Relaxed structures: CoNiSi2

Biaxial strain was applied to CoNiSi2 in the (100) plane. Positive strain is tensile. Indices refer to the conventional cell of the ordered crystal (Pmn21). The atoms and the rest of the lattice relaxed, so that the only stress is the imposed one.

CoNiSi2 (Pmn21), -0.5% biaxial strain in the (100) plane, relaxed in PBE (VASP):
{"group": "Pmn2_1", "cell": {"a": 3.188, "b": 5.195, "c": 5.771}, "sites": [["Co", "2a", 0, 0.2552, 0.6941], ["Ni", "2a", 0, 0.7571, 0.8074], ["Si", "2a", 0, 0.4367, 0.0728], ["Si", "2a", 0, 0.9306, 0.4256]]}

CoNiSi2 (Pmn21), -1.5% biaxial strain in the (100) plane, relaxed in PBE (VASP):
{"group": "Pmn2_1", "cell": {"a": 3.245, "b": 5.143, "c": 5.713}, "sites": [["Co", "2a", 0, 0.2562, 0.6941], ["Ni", "2a", 0, 0.758, 0.8076], ["Si", "2a", 0, 0.4356, 0.0761], ["Si", "2a", 0, 0.9297, 0.4223]]}

CoNiSi2 (Pmn21), -1.5% biaxial strain in the (100) plane, other dimensions held, relaxed in PBE (VASP):
{"group": "Pmn2_1", "cell": {"a": 3.159, "b": 5.143, "c": 5.713}, "sites": [["Co", "2a", 0, 0.2561, 0.6932], ["Ni", "2a", 0, 0.758, 0.8083], ["Si", "2a", 0, 0.4356, 0.0732], ["Si", "2a", 0, 0.9298, 0.4253]]}
